Relaxed structures: Mn2IrAl

Films of Mn2IrAl with (110) faces were cut to different thicknesses. Each has the bulk's composition, and bare surfaces. The in-plane lattice was held at the bulk's, and all atoms relaxed.

Mn2IrAl (F-43m), spin-polarized, relaxed in PBEsol (doubtful):
{"group": "F-43m", "cell": {"a": 5.846}, "sites": [["Al", "4d", 0.25, 0.25, 0.75], ["Ir", "4b", 0, 0, 0.5], ["Mn", "4a", 0, 0, 0], ["Mn", "4c", 0.25, 0.25, 0.25]]}

Mn2IrAl (F-43m), spin-polarized, relaxed in r2SCAN+rVV10:
{"group": "F-43m", "cell": {"a": 6.09}, "sites": [["Al", "4d", 0.25, 0.25, 0.75], ["Ir", "4b", 0, 0, 0.5], ["Mn", "4a", 0, 0, 0], ["Mn", "4c", 0.25, 0.25, 0.25]]}

The (110) surface of Mn2IrAl (F-43m), 4.1 Å film, spin-polarized, relaxed in r2SCAN:
8
Lattice="6.1076 0 0 0 4.3187 0 0 0 15.067" pbc="T T F"
Mn 4.808 0 6.144
Al 1.343 0 6.403
Mn 2.883 2.159 6.482
Ir 0.127 2.159 6.901
Ir 3.181 0 8.166
Mn 5.937 0 8.585
Al 4.397 2.159 8.664
Mn 1.754 2.159 8.923

The (110) surface of Mn2IrAl (F-43m), 4.1 Å film, spin-polarized, relaxed in PBEsol:
8
Lattice="5.8463 0 0 0 4.1339 0 0 0 15.067" pbc="T T F"
Mn 4.493 0 6.096
Al 1.377 0 6.185
Mn 2.85 2.067 6.634
Ir 0.049 2.067 6.773
Ir 2.972 0 8.294
Mn 5.773 0 8.433
Al 4.3 2.067 8.882
Mn 1.57 2.067 8.971

The (110) surface of Mn2IrAl (F-43m), 4.1 Å film, spin-polarized, relaxed in r2SCAN+rVV10:
8
Lattice="6.0902 0 0 0 4.3065 0 0 0 15.067" pbc="T T F"
Mn 4.788 0 6.137
Al 1.342 0 6.385
Mn 2.884 2.153 6.494
Ir 0.122 2.153 6.897
Ir 3.167 0 8.17
Mn 5.929 0 8.573
Al 4.387 2.153 8.682
Mn 1.743 2.153 8.93

The (110) surface of Mn2IrAl (F-43m), 6.2 Å film, spin-polarized, relaxed in r2SCAN:
12
Lattice="6.1076 0 0 0 4.3187 0 0 0 17.1339" pbc="T T F"
Mn 4.663 0 6.272
Mn 3.007 2.159 6.318
Al 1.46 0 6.436
Ir 0.038 2.159 6.612
Ir 3.103 0 8.567
Mn 6.044 0 8.567
Mn 1.599 2.159 8.567
Al 4.508 2.159 8.567
Ir 0.038 2.159 10.522
Al 1.46 0 10.698
Mn 3.007 2.159 10.816
Mn 4.663 0 10.862

The (110) surface of Mn2IrAl (F-43m), 6.2 Å film, spin-polarized, relaxed in PBEsol:
12
Lattice="5.8463 0 0 0 4.1339 0 0 0 17.1339" pbc="T T F"
Al 1.404 0 6.242
Mn 2.868 2.067 6.418
Mn 4.425 0 6.46
Ir 0.01 2.067 6.64
Mn 0.14 0 8.567
Ir 2.874 0 8.567
Mn 1.545 2.067 8.567
Al 4.335 2.067 8.567
Ir 0.01 2.067 10.494
Mn 4.425 0 10.674
Mn 2.868 2.067 10.716
Al 1.404 0 10.892

The (110) surface of Mn2IrAl (F-43m), 6.2 Å film, spin-polarized, relaxed in r2SCAN+rVV10:
12
Lattice="6.0902 0 0 0 4.3065 0 0 0 17.1339" pbc="T T F"
Mn 4.648 0 6.276
Mn 3 2.153 6.324
Al 1.458 0 6.432
Ir 0.038 2.153 6.616
Ir 3.088 0 8.567
Mn 6.031 0 8.567
Mn 1.594 2.153 8.567
Al 4.495 2.153 8.567
Ir 0.038 2.153 10.518
Al 1.458 0 10.702
Mn 3 2.153 10.81
Mn 4.648 0 10.858

The (110) surface of Mn2IrAl (F-43m), 8.3 Å film, spin-polarized, relaxed in r2SCAN:
16
Lattice="6.1076 0 0 0 4.3187 0 0 0 19.2009" pbc="T T F"
Mn 4.669 0 6.129
Al 1.457 0 6.277
Mn 2.999 2.159 6.399
Ir 0.049 2.159 6.598
Ir 3.079 0 8.449
Mn 6.075 0 8.397
Mn 1.55 2.159 8.616
Al 4.554 2.159 8.607
Al 1.5 0 10.594
Mn 4.604 0 10.585
Ir 0.025 2.159 10.752
Mn 3.021 2.159 10.804
Ir 3.102 0 12.603
Mn 6.052 0 12.802
Al 4.511 2.159 12.924
Mn 1.615 2.159 13.072

The (110) surface of Mn2IrAl (F-43m), 8.3 Å film, spin-polarized, relaxed in PBEsol (doubtful):
16
Lattice="5.8463 0 0 0 4.1339 0 0 0 19.2009" pbc="T T F"
Al 1.413 0 6.285
Mn 4.469 0 6.405
Mn 2.919 2.067 6.417
Ir 5.813 2.067 6.615
Mn 0.011 0 8.513
Ir 2.935 0 8.514
Mn 1.459 2.067 8.609
Al 4.365 2.067 8.594
Al 1.441 0 10.607
Mn 4.382 0 10.592
Ir 0.011 2.067 10.686
Mn 2.935 2.067 10.688
Ir 2.89 0 12.586
Mn 5.843 0 12.784
Mn 1.546 2.067 12.796
Al 4.337 2.067 12.915

The (110) surface of Mn2IrAl (F-43m), 8.3 Å film, spin-polarized, relaxed in r2SCAN+rVV10:
16
Lattice="6.0902 0 0 0 4.3065 0 0 0 19.2009" pbc="T T F"
Mn 4.656 0 6.127
Al 1.453 0 6.275
Mn 2.996 2.153 6.416
Ir 0.047 2.153 6.607
Ir 3.068 0 8.449
Mn 6.056 0 8.395
Mn 1.545 2.153 8.621
Al 4.541 2.153 8.617
Al 1.495 0 10.584
Mn 4.59 0 10.58
Ir 0.023 2.153 10.751
Mn 3.011 2.153 10.806
Ir 3.092 0 12.594
Mn 6.041 0 12.785
Al 4.498 2.153 12.926
Mn 1.61 2.153 13.074
